NiTi2Se2S2 (P2/m)

NiTi2Se2S2 was modelled from NiTi2Se4 (C2/m) by making a 2 + 2 superlattice of Se and S (100) planes (on the ordered crystal's own axes).

Method
We optimised the atoms and lattice with plane-wave PBE in Quantum ESPRESSO, keeping the symmetry. For comparison we relaxed it with the machine-learned potential SevenNet-l3i5.

Computing times, on virtual CPUs of a shared server
Method | k-points | One run
PBE (Quantum ESPRESSO) | 9×5×3 | 5.6 min on 8 CPUs
r2SCAN (VASP) | 9×5×3 | not given
SevenNet-l3i5 | n/a | under 1 s on 1 CPU
One run is the wall time to compute the 14-atom cell from scratch, at fixed geometry with those k-points, plus any analysis of its bands, orbitals and charges, which differs between methods.

The density of states is a broadened average over interpolated bands, and can be 20% or more from the value at the Fermi level itself. The properties listed below are for a state with no moment on Ni. The formation energy's elemental references include the S8 molecule.

Structure
Monoclinic, P2/m (No. 10), with a = 6.011 Å, b = 3.483 Å, c = 11.643 Å, β = 90.0°
Ti 2m (0.009, 0, 0.7330), 2n (0.506, 1/2, 0.2586)
Ni 1a (0, 0, 0), 1h (1/2, 1/2, 1/2)
S 2m (0.336, 0, 0.3811), 2n (0.174, 1/2, 0.6153)
Se 2n (0.166, 1/2, 0.1261), 2m (0.665, 0, 0.1215)

Stability
At 0 K, SevenNet-l3i5 finds it unstable, with imaginary vibration in a supercell of 28 atoms (down to 31i cm⁻¹).

Properties
Formation energy (eV/atom): PBE gives −1.042, SevenNet-l3i5 gives −1.051
Volume per atom (Å³): PBE gives 17.41, SevenNet-l3i5 gives 17.38
Bulk modulus (GPa): SevenNet-l3i5 gives 83
Density of states within 0.4 eV of E_F (states/eV per atom): PBE gives 0.57

It has no band gap in PBE, and the states at the Fermi level are mainly Ti d and Ni d. The tight-binding model GFN1-xTB disagrees on the density of states within 0.4 eV of E_F, giving 2.09 states/eV per atom.